Relaxed structures: AlAs

Biaxial strain was applied to AlAs in the (001) plane. Positive strain is tensile. The atoms and the rest of the lattice relaxed, so that the only stress is the imposed one.

AlAs (F-43m), -1% biaxial strain in the (001) plane, relaxed in PBE (VASP):
{"group": "I-4m2", "cell": {"a": 4.013, "c": 5.786}, "sites": [["Al", "2a", 0, 0, 0], ["As", "2d", 0, 0.5, 0.75]]}

AlAs (F-43m), -0.5% biaxial strain in the (001) plane, relaxed in PBE (VASP):
{"group": "I-4m2", "cell": {"a": 4.033, "c": 5.759}, "sites": [["Al", "2a", 0, 0, 0], ["As", "2d", 0, 0.5, 0.75]]}

AlAs (F-43m), +0.5% biaxial strain in the (001) plane, relaxed in PBE (VASP):
{"group": "I-4m2", "cell": {"a": 4.074, "c": 5.705}, "sites": [["Al", "2a", 0, 0, 0], ["As", "2d", 0, 0.5, 0.75]]}

AlAs (F-43m), +1% biaxial strain in the (001) plane, relaxed in PBE (VASP):
{"group": "I-4m2", "cell": {"a": 4.094, "c": 5.678}, "sites": [["Al", "2a", 0, 0, 0], ["As", "2c", 0, 0.5, 0.25]]}

AlAs (F-43m), +1% biaxial strain in the (001) plane, other dimensions held, relaxed in PBE (VASP):
{"group": "I-4m2", "cell": {"a": 4.094, "c": 5.732}, "sites": [["Al", "2a", 0, 0, 0], ["As", "2c", 0, 0.5, 0.25]]}
